Relaxed structures: MgCN2

In MgCN2, every Mg atom was replaced by Sr or Ba. Each began in the structure of MgCN2, and the atoms and the lattice relaxed within its symmetry.

MgCN2 (R-3m), relaxed in rMS-RPBEl (VASP):
{"group": "R-3m", "cell": {"a": 3.323, "c": 14.229}, "sites": [["C", "3b", 0, 0, 0.5], ["Mg", "3a", 0, 0, 0], ["N", "6c", 0, 0, 0.4133]]}

SrCN2 (R-3m), relaxed in rMS-RPBEl (VASP):
{"group": "R-3m", "cell": {"a": 4.065, "c": 15.207}, "sites": [["C", "3b", 0, 0, 0.5], ["N", "6c", 0, 0, 0.4184], ["Sr", "3a", 0, 0, 0]]}
